Computed properties of Nb2VS2Se4 (P3m1)

This crystal was derived from Mo2VS2Se4 (P3m1) by replacing Mo by Nb.

How was it computed?
We optimised the atoms and lattice with plane-wave r2SCAN+D3(BJ) in VASP, keeping the symmetry. For comparison we relaxed it with rev-vdW-DF2 (VASP).

Computing times, on virtual CPUs of a shared Intel Xeon server
Method | k-points | One run
r2SCAN+D3(BJ) (VASP) | 11×11×2 | not given
rev-vdW-DF2 (VASP) | 11×11×2 | not given
TM (VASP) | 11×11×2 | not given
PBEsol+DMFT (w2dynamics) | 12×12×2 | 26 min on 8 CPUs
One run is the wall time to compute the 9-atom cell from scratch, at fixed geometry with those k-points, plus any analysis of its bands, orbitals and charges, which differs between methods. DMFT's k-points and times are for primitive cells, which can have fewer atoms, and one run covers its bands and all the iterations of its loop.

A machine-learned potential finds that this structure, once disturbed, distorts and gains at least 14 meV per atom. r2SCAN+D3(BJ) tends to overstate a metal's moments. The formation energy's elemental references include the S8 molecule. The density of states is a broadened average over interpolated bands, and can be 20% or more from the value at the Fermi level itself. The spins were started parallel, and another order may lie lower.

Where are the atoms?
The crystal is trigonal (P3m1). Its primitive cell in JSON:
{"lattice_angstrom": [[3.3737, 0.0, 0.0], [-1.6869, 2.9217, 0.0], [0.0, 0.0, 19.3363]], "species": ["S", "S", "V", "Se", "Se", "Se", "Se", "Nb", "Nb"], "fractional": [[0.3333, 0.6667, 0.0749], [0.3333, 0.6667, 0.9269], [0.0, 0.0, 0.001], [0.0, 0.0, 0.5947], [0.0, 0.0, 0.7697], [0.3333, 0.6667, 0.2576], [0.3333, 0.6667, 0.4326], [0.0, 0.0, 0.3449], [0.3333, 0.6667, 0.6824]]}

What does the calculation predict?
Method | Formation energy (eV/atom) | Spin moment per atom (μB) | Volume per atom (Å³) | Density of states at E_F (states/eV per atom)
r2SCAN+D3(BJ) | −0.970 | 0.12 | 21.18 | 0.66
rev-vdW-DF2 | −0.878 | 0.09 | 20.79 | 0.84

It has no band gap in r2SCAN+D3(BJ), and the states at the Fermi level are mainly Nb d and Se p. The hybrid HSE06+D3(BJ) in the program VASP has no result, as it failed a test of convergence. Dynamical mean-field theory (PBEsol+DMFT in w2dynamics; U = 3 eV and J = 0.48 eV on Nb d; U = 4.9 eV and J = 0.64 eV on V d; a static U of 3 eV on S p and 3 eV on Se p) describes the paramagnet at 600 K. Such results depend on U and J, and some true Mott insulators stay metals. The paramagnet is a metal whose quasiparticles are damped, so its mass enhancement is rough. It has a mass enhancement of 1.4 and no large unscreened d moment.